Trigonal InBP2 from first principles

This crystal was derived from AlBN2 (R3; itself made from BN by substitution) by replacing Al by Sc, then replacing Sc by In, then replacing N by P.

PBE+D3(BJ): plane-wave DFT (VASP), gave the structure

Computing times, on virtual CPUs of a shared server
Method | k-points | One run
PBE+D3(BJ) (VASP) | 6×6×6 | 2.7 min on 4 CPUs
r2SCAN+D3(BJ) (VASP) | 6×6×6 | 5.1 min on 4 CPUs
HSE06+D3(BJ) (VASP) | 3×3×3 | 9.4 min on 8 CPUs
One run is the wall time to compute the 12-atom cell from scratch, at fixed geometry with those k-points, plus any analysis of its bands, orbitals and charges, which differs between methods.

A machine-learned potential finds that this structure, once disturbed, distorts and gains at least 278 meV per atom. The density of states is a broadened average over interpolated bands, and can be 20% or more from the value at the Fermi level itself. The formation energy's elemental references include orthorhombic P.

Property | PBE+D3(BJ)
Formation energy (eV/atom) | 0.242
Volume per atom (Å³) | 19.61
Density of states within 0.4 eV of E_F (states/eV per atom) | 0.16

It has no band gap in PBE+D3(BJ), and the states at the Fermi level are mainly P p.

In PBE+D3(BJ) it is unstable against its elements.

The crystal is trigonal (R3). Its primitive cell in POSCAR format:
InBP2
1.0
-6.2256 0 0
3.1128 -5.3915 0
3.1128 1.7972 7.0097
B P In
3 6 3
Direct
0.8264 0.9132 0.7396
0.835 0.4175 0.2525
0.5038 0.2519 0.7558
0.793 0.5874 0.7668
0.1376 0.3883 0.3073
0.1794 0.2056 0.7668
0.5579 0.1697 0.3073
0.5612 0.9738 0.7668
0.919 0.7493 0.3073
0.5293 0.7646 0.2939
0.0953 0.5477 0.643
0.0619 0.031 0.0929